Relaxed structures: NbWSe2Te2

Biaxial strain was applied to NbWSe2Te2 in the (0001) plane. Positive strain is tensile. The atoms and the rest of the lattice relaxed, so that the only stress is the imposed one.

NbWSe2Te2 (P3m1), relaxed in r2SCAN+rVV10 (VASP):
{"group": "P3m1", "cell": {"a": 3.502, "c": 27.19}, "sites": [["Nb", "1a", 0, 0, 0.3752], ["Nb", "1c", "2/3", "1/3", 0.1414], ["Se", "1a", 0, 0, 0.2003], ["Se", "1a", 0, 0, 0.5519], ["Se", "1c", "2/3", "1/3", 0.3145], ["Se", "1c", "2/3", "1/3", 0.4359], ["Te", "1a", 0, 0, 0.0705], ["Te", "1a", 0, 0, 0.6774], ["Te", "1c", "2/3", "1/3", 0.8074], ["Te", "1c", "2/3", "1/3", 0.9411], ["W", "1a", 0, 0, 0.8742], ["W", "1c", "2/3", "1/3", 0.6101]]}

NbWSe2Te2 (P3m1), -0.5% biaxial strain in the (0001) plane, relaxed in r2SCAN+rVV10 (VASP):
{"group": "P3m1", "cell": {"a": 3.484, "c": 27.255}, "sites": [["Nb", "1a", 0, 0, 0.3753], ["Nb", "1c", "2/3", "1/3", 0.1414], ["Se", "1a", 0, 0, 0.2005], ["Se", "1a", 0, 0, 0.5518], ["Se", "1c", "2/3", "1/3", 0.3144], ["Se", "1c", "2/3", "1/3", 0.436], ["Te", "1a", 0, 0, 0.0704], ["Te", "1a", 0, 0, 0.6774], ["Te", "1c", "2/3", "1/3", 0.8073], ["Te", "1c", "2/3", "1/3", 0.9412], ["W", "1a", 0, 0, 0.8742], ["W", "1c", "2/3", "1/3", 0.6101]]}

NbWSe2Te2 (P3m1), -0.5% biaxial strain in the (0001) plane, relaxed in rev-vdW-DF2 (VASP):
{"group": "P3m1", "cell": {"a": 3.472, "c": 27.043}, "sites": [["Nb", "1a", 0, 0, 0.3753], ["Nb", "1c", "2/3", "1/3", 0.1409], ["Se", "1a", 0, 0, 0.2013], ["Se", "1a", 0, 0, 0.5509], ["Se", "1c", "2/3", "1/3", 0.3133], ["Se", "1c", "2/3", "1/3", 0.4372], ["Te", "1a", 0, 0, 0.0686], ["Te", "1a", 0, 0, 0.6792], ["Te", "1c", "2/3", "1/3", 0.8059], ["Te", "1c", "2/3", "1/3", 0.9427], ["W", "1a", 0, 0, 0.8742], ["W", "1c", "2/3", "1/3", 0.6104]]}

NbWSe2Te2 (P3m1), +0.5% biaxial strain in the (0001) plane, relaxed in r2SCAN+rVV10 (VASP):
{"group": "P3m1", "cell": {"a": 3.519, "c": 27.127}, "sites": [["Nb", "1a", 0, 0, 0.3752], ["Nb", "1c", "2/3", "1/3", 0.1414], ["Se", "1a", 0, 0, 0.2002], ["Se", "1a", 0, 0, 0.5521], ["Se", "1c", "2/3", "1/3", 0.3145], ["Se", "1c", "2/3", "1/3", 0.4359], ["Te", "1a", 0, 0, 0.0705], ["Te", "1a", 0, 0, 0.6774], ["Te", "1c", "2/3", "1/3", 0.8075], ["Te", "1c", "2/3", "1/3", 0.941], ["W", "1a", 0, 0, 0.8742], ["W", "1c", "2/3", "1/3", 0.6102]]}

NbWSe2Te2 (P3m1), +0.5% biaxial strain in the (0001) plane, relaxed in rev-vdW-DF2 (VASP):
{"group": "P3m1", "cell": {"a": 3.507, "c": 26.914}, "sites": [["Nb", "1a", 0, 0, 0.3751], ["Nb", "1c", "2/3", "1/3", 0.1408], ["Se", "1a", 0, 0, 0.2009], ["Se", "1a", 0, 0, 0.5512], ["Se", "1c", "2/3", "1/3", 0.3134], ["Se", "1c", "2/3", "1/3", 0.4369], ["Te", "1a", 0, 0, 0.0687], ["Te", "1a", 0, 0, 0.6792], ["Te", "1c", "2/3", "1/3", 0.8063], ["Te", "1c", "2/3", "1/3", 0.9426], ["W", "1a", 0, 0, 0.8744], ["W", "1c", "2/3", "1/3", 0.6105]]}

NbWSe2Te2 (P3m1), +1% biaxial strain in the (0001) plane, relaxed in r2SCAN+rVV10 (VASP):
{"group": "P3m1", "cell": {"a": 3.536, "c": 27.065}, "sites": [["Nb", "1a", 0, 0, 0.3752], ["Nb", "1c", "2/3", "1/3", 0.1414], ["Se", "1a", 0, 0, 0.2001], ["Se", "1a", 0, 0, 0.5522], ["Se", "1c", "2/3", "1/3", 0.3146], ["Se", "1c", "2/3", "1/3", 0.4358], ["Te", "1a", 0, 0, 0.0706], ["Te", "1a", 0, 0, 0.6773], ["Te", "1c", "2/3", "1/3", 0.8076], ["Te", "1c", "2/3", "1/3", 0.9409], ["W", "1a", 0, 0, 0.8742], ["W", "1c", "2/3", "1/3", 0.6102]]}

NbWSe2Te2 (P3m1), +1% biaxial strain in the (0001) plane, relaxed in rev-vdW-DF2 (VASP):
{"group": "P3m1", "cell": {"a": 3.524, "c": 26.845}, "sites": [["Nb", "1a", 0, 0, 0.3751], ["Nb", "1c", "2/3", "1/3", 0.1408], ["Se", "1a", 0, 0, 0.2007], ["Se", "1a", 0, 0, 0.5513], ["Se", "1c", "2/3", "1/3", 0.3134], ["Se", "1c", "2/3", "1/3", 0.4368], ["Te", "1a", 0, 0, 0.0687], ["Te", "1a", 0, 0, 0.6791], ["Te", "1c", "2/3", "1/3", 0.8065], ["Te", "1c", "2/3", "1/3", 0.9426], ["W", "1a", 0, 0, 0.8745], ["W", "1c", "2/3", "1/3", 0.6105]]}

NbWSe2Te2 (P3m1), +1% biaxial strain in the (0001) plane, other dimensions held, relaxed in r2SCAN+rVV10 (VASP):
{"group": "P3m1", "cell": {"a": 3.536, "c": 27.194}, "sites": [["Nb", "1a", 0, 0, 0.3752], ["Nb", "1c", "2/3", "1/3", 0.1415], ["Se", "1a", 0, 0, 0.1999], ["Se", "1a", 0, 0, 0.5524], ["Se", "1c", "2/3", "1/3", 0.3149], ["Se", "1c", "2/3", "1/3", 0.4355], ["Te", "1a", 0, 0, 0.071], ["Te", "1a", 0, 0, 0.677], ["Te", "1c", "2/3", "1/3", 0.8078], ["Te", "1c", "2/3", "1/3", 0.9406], ["W", "1a", 0, 0, 0.8741], ["W", "1c", "2/3", "1/3", 0.6102]]}

NbWSe2Te2 (P3m1), +1% biaxial strain in the (0001) plane, other dimensions held, relaxed in rev-vdW-DF2 (VASP):
{"group": "P3m1", "cell": {"a": 3.524, "c": 26.977}, "sites": [["Nb", "1a", 0, 0, 0.375], ["Nb", "1c", "2/3", "1/3", 0.1409], ["Se", "1a", 0, 0, 0.2005], ["Se", "1a", 0, 0, 0.5516], ["Se", "1c", "2/3", "1/3", 0.3136], ["Se", "1c", "2/3", "1/3", 0.4365], ["Te", "1a", 0, 0, 0.0691], ["Te", "1a", 0, 0, 0.6788], ["Te", "1c", "2/3", "1/3", 0.8067], ["Te", "1c", "2/3", "1/3", 0.9423], ["W", "1a", 0, 0, 0.8745], ["W", "1c", "2/3", "1/3", 0.6105]]}
